Magnetic moments of DyMn2CoGe2 (P6/mmm)

The starting structure is that of DyCo3Ga2 (P6/mmm), with the Co on one of its sites replaced by Mn, and Ga replaced by Ge.

Method
VASP relaxed the atoms and the lattice in PBE, with PBE PAW potentials (Mn_pv, Co, Ge_d, Dy_3), a 520 eV cutoff, Gaussian smearing of 0.1 eV and 3×3×7 k-points along the computed cell's own vectors. The spins are collinear and spin–orbit coupling is left out, so no moment has an orbital part. An atom's moment is the part within a sphere round it, so the atoms' moments needn't add up to the cell's. In a test, such moments on V to Ni lay typically 0.2 to 0.4 μB from measured ordered moments. In a test, a search of spin orders like the one below ended with antiparallel spins for three in four known antiferromagnets, and with parallel ones for seven in eight ferromagnets.

Computing times, on virtual CPUs of a shared server
Method | k-points | Work | Runs | Total CPU time
PBE (VASP) | 3×3×7 | 1 cell of 18 atoms, relaxed | 5 | 3.3 h
A total includes any relaxation, mostly from another method's geometry, and further runs for band edges, spin states, other properties or references, whose cells and meshes can differ.

A machine-learned potential finds that the relaxed structure, once disturbed, distorts and gains about 96 meV per atom or more. The 4f electrons of Dy are frozen in the core, as in Dy³⁺, so no computed moment includes theirs. By Hund's rules the free ion has 10 μB, from spin and orbit together, and a crystal's field can lower that. The PBE formation energy is against the pure elements, each relaxed by the same method, and has no fitted corrections. In a test on known compounds, such values lay typically 0.05 eV per atom from measured enthalpies, and over 0.18 in one case of ten. It doesn't show whether the crystal is stable against other compounds.

Structure
The crystal is hexagonal (P6/mmm). Its 18-atom cell in extended XYZ format, in Å:
18
Lattice="9.1595 0 0 -4.5797 7.9324 0 0 0 3.9099" pbc="T T T"
Mn 0 2.818 0
Mn 2.139 6.523 0
Mn -2.139 6.523 0
Mn 4.58 5.114 0
Mn 6.719 1.409 0
Mn 2.44 1.409 0
Co 4.58 0 0
Co -2.29 3.966 0
Co 2.29 3.966 0
Ge 6.11 0 1.955
Ge -3.055 5.291 1.955
Ge 1.525 2.641 1.955
Ge 3.05 0 1.955
Ge -1.525 2.641 1.955
Ge 3.055 5.291 1.955
Dy 0 0 0
Dy 0 5.288 1.955
Dy 4.58 2.644 1.955

Spin moments in μB, without the 4f electrons of Dy, in the same order of atoms:
PBE: 2.46 2.46 2.46 2.46 2.46 2.46 0.64 0.64 0.64 −0.08 −0.08 −0.08 −0.08 −0.08 −0.08 −0.25 −0.20 −0.20

Results
Property | Method and value
Net spin moment of the 18-atom cell, without the 4f electrons of Dy | PBE gives 15.58 μB
Formation energy | PBE gives −0.268 eV/atom
Volume | PBE gives 15.78 Å³ per atom

In PBE the state given has parallel spins, and no gap or one of under 0.1 eV. Its spins started with sizes of 4 μB on Mn and 2.5 μB on Co. The crystal was first relaxed from a start with parallel spins, and two other patterns of signs were then tried at that geometry. The first state is the one given. The nearest other had antiparallel spins that don't cancel, with a net moment of 10.50 μB for this cell, and lay 46 meV per atom of Co or Mn above it. An order that wasn't tried may lie lower. The relaxation kept the symmetry of the atoms and their starting spins. Any distortions of under 0.02 Å were then averaged out.